Relaxed structures: DyNbS4

In DyNbS4 at 3 GPa, every Dy atom was replaced by Sc, La or Lu. Each began in the structure of DyNbS4, and the atoms and the lattice relaxed at 3 GPa within its symmetry.

ScNbS4 (I-4m2), at 3 GPa, relaxed in PBEsol (VASP):
{"group": "I-4m2", "cell": {"a": 4.881, "c": 10.049}, "sites": [["Nb", "2c", 0, 0.5, 0.25], ["S", "4e", 0, 0, 0.2512], ["S", "4f", 0, 0.5, 0.0113], ["Sc", "2a", 0, 0, 0]]}

LaNbS4 (I-4m2), at 3 GPa, relaxed in PBEsol (VASP):
{"group": "I-4m2", "cell": {"a": 5.023, "c": 12.258}, "sites": [["La", "2a", 0, 0, 0], ["Nb", "2c", 0, 0.5, 0.25], ["S", "4e", 0, 0, 0.2401], ["S", "4f", 0, 0.5, 0.0585]]}

LuNbS4 (I-4m2), at 3 GPa, relaxed in PBEsol (VASP):
{"group": "I-4m2", "cell": {"a": 4.959, "c": 10.458}, "sites": [["Lu", "2a", 0, 0, 0], ["Nb", "2c", 0, 0.5, 0.25], ["S", "4e", 0, 0, 0.2508], ["S", "4f", 0, 0.5, 0.0216]]}
